Relaxed structures: Zn2SeTe

In Zn2SeTe, one Se atom in 9 (site 2 of 3) was replaced by P or I. All runs used one cell of 36 atoms, in which the atoms and the lattice relaxed.

Zn2SeTe (P3m1), relaxed in PBE (VASP):
{"group": "P3m1", "cell": {"a": 4.211, "c": 20.74}, "sites": [["Se", "1b", "1/3", "2/3", 0.7145], ["Se", "1c", "2/3", "1/3", 0.205], ["Se", "1c", "2/3", "1/3", 0.8715], ["Te", "1b", "1/3", "2/3", 0.0392], ["Te", "1b", "1/3", "2/3", 0.3727], ["Te", "1c", "2/3", "1/3", 0.5487], ["Zn", "1b", "1/3", "2/3", 0.1683], ["Zn", "1b", "1/3", "2/3", 0.5011], ["Zn", "1b", "1/3", "2/3", 0.8348], ["Zn", "1c", "2/3", "1/3", 0.3249], ["Zn", "1c", "2/3", "1/3", 0.6778], ["Zn", "1c", "2/3", "1/3", 0.9914]]}

Zn2SeTe (P3m1), relaxed in LDA (CP2K):
{"group": "P3m1", "cell": {"a": 4.101, "c": 20.232}, "sites": [["Se", "1b", "1/3", "2/3", 0.1288], ["Se", "1b", "1/3", "2/3", 0.7953], ["Se", "1c", "2/3", "1/3", 0.2853], ["Te", "1b", "1/3", "2/3", 0.4508], ["Te", "1c", "2/3", "1/3", 0.6272], ["Te", "1c", "2/3", "1/3", 0.9607], ["Zn", "1b", "1/3", "2/3", 0.0091], ["Zn", "1b", "1/3", "2/3", 0.3216], ["Zn", "1b", "1/3", "2/3", 0.6756], ["Zn", "1c", "2/3", "1/3", 0.165], ["Zn", "1c", "2/3", "1/3", 0.499], ["Zn", "1c", "2/3", "1/3", 0.8316]]}

P substituting for Se (site 2 of 3) in Zn2SeTe (P3m1), 1 in 9, relaxed in PBE (VASP):
{"group": "P31m", "cell": {"a": 7.242, "c": 20.857}, "sites": [["P", "1a", 0, 0, 0.7151], ["Se", "2b", "1/3", "2/3", 0.7136], ["Se", "3c", 0, 0.6664, 0.8712], ["Se", "3c", 0, 0.6668, 0.205], ["Te", "1a", 0, 0, 0.0392], ["Te", "1a", 0, 0, 0.3734], ["Te", "2b", "1/3", "2/3", 0.0396], ["Te", "2b", "1/3", "2/3", 0.3733], ["Te", "3c", 0, 0.6663, 0.551], ["Zn", "1a", 0, 0, 0.1674], ["Zn", "1a", 0, 0, 0.5015], ["Zn", "1a", 0, 0, 0.8266], ["Zn", "2b", "1/3", "2/3", 0.1678], ["Zn", "2b", "1/3", "2/3", 0.5013], ["Zn", "2b", "1/3", "2/3", 0.8324], ["Zn", "3c", 0, 0.666, 0.9881], ["Zn", "3c", 0, 0.6668, 0.3239], ["Zn", "3c", 0, 0.6873, 0.6845]]}

P substituting for Se (site 2 of 3) in Zn2SeTe (P3m1), 1 in 9, relaxed in LDA (CP2K):
{"group": "P31m", "cell": {"a": 7.053, "c": 20.339}, "sites": [["P", "1a", 0, 0, 0.2849], ["Se", "2b", "1/3", "2/3", 0.2865], ["Se", "3c", 0, 0.6668, 0.1292], ["Se", "3c", 0, 0.6669, 0.7952], ["Te", "1a", 0, 0, 0.6263], ["Te", "1a", 0, 0, 0.9609], ["Te", "2b", "1/3", "2/3", 0.6266], ["Te", "2b", "1/3", "2/3", 0.9603], ["Te", "3c", 0, 0.6662, 0.4483], ["Zn", "1a", 0, 0, 0.1727], ["Zn", "1a", 0, 0, 0.4985], ["Zn", "1a", 0, 0, 0.8327], ["Zn", "2b", "1/3", "2/3", 0.1674], ["Zn", "2b", "1/3", "2/3", 0.4988], ["Zn", "2b", "1/3", "2/3", 0.8322], ["Zn", "3c", 0, 0.666, 0.0121], ["Zn", "3c", 0, 0.6669, 0.6764], ["Zn", "3c", 0, 0.6852, 0.3156]]}

I substituting for Se (site 2 of 3) in Zn2SeTe (P3m1), 1 in 9, relaxed in PBE (VASP):
{"group": "P31m", "cell": {"a": 7.382, "c": 20.886}, "sites": [["I", "1a", 0, 0, 0.2865], ["Se", "2b", "1/3", "2/3", 0.2837], ["Se", "3c", 0, 0.6643, 0.126], ["Se", "3c", 0, 0.6674, 0.7957], ["Te", "1a", 0, 0, 0.6283], ["Te", "1a", 0, 0, 0.9603], ["Te", "2b", "1/3", "2/3", 0.6307], ["Te", "2b", "1/3", "2/3", 0.9592], ["Te", "3c", 0, 0.6634, 0.4554], ["Zn", "1a", 0, 0, 0.1453], ["Zn", "1a", 0, 0, 0.5003], ["Zn", "1a", 0, 0, 0.8305], ["Zn", "2b", "1/3", "2/3", 0.1597], ["Zn", "2b", "1/3", "2/3", 0.5039], ["Zn", "2b", "1/3", "2/3", 0.8296], ["Zn", "3c", 0, 0.6227, 0.3289], ["Zn", "3c", 0, 0.665, 0.0053], ["Zn", "3c", 0, 0.6682, 0.677]]}

I substituting for Se (site 2 of 3) in Zn2SeTe (P3m1), 1 in 9, relaxed in LDA (CP2K):
{"group": "P31m", "cell": {"a": 7.185, "c": 20.333}, "sites": [["I", "1a", 0, 0, 0.7138], ["Se", "2b", "1/3", "2/3", 0.7169], ["Se", "3c", 0, 0.6639, 0.8737], ["Se", "3c", 0, 0.6675, 0.2039], ["Te", "1a", 0, 0, 0.0396], ["Te", "1a", 0, 0, 0.3719], ["Te", "2b", "1/3", "2/3", 0.0409], ["Te", "2b", "1/3", "2/3", 0.3691], ["Te", "3c", 0, 0.6634, 0.545], ["Zn", "1a", 0, 0, 0.1695], ["Zn", "1a", 0, 0, 0.5], ["Zn", "1a", 0, 0, 0.8535], ["Zn", "2b", "1/3", "2/3", 0.1707], ["Zn", "2b", "1/3", "2/3", 0.496], ["Zn", "2b", "1/3", "2/3", 0.84], ["Zn", "3c", 0, 0.625, 0.6719], ["Zn", "3c", 0, 0.665, 0.9943], ["Zn", "3c", 0, 0.6686, 0.3227]]}
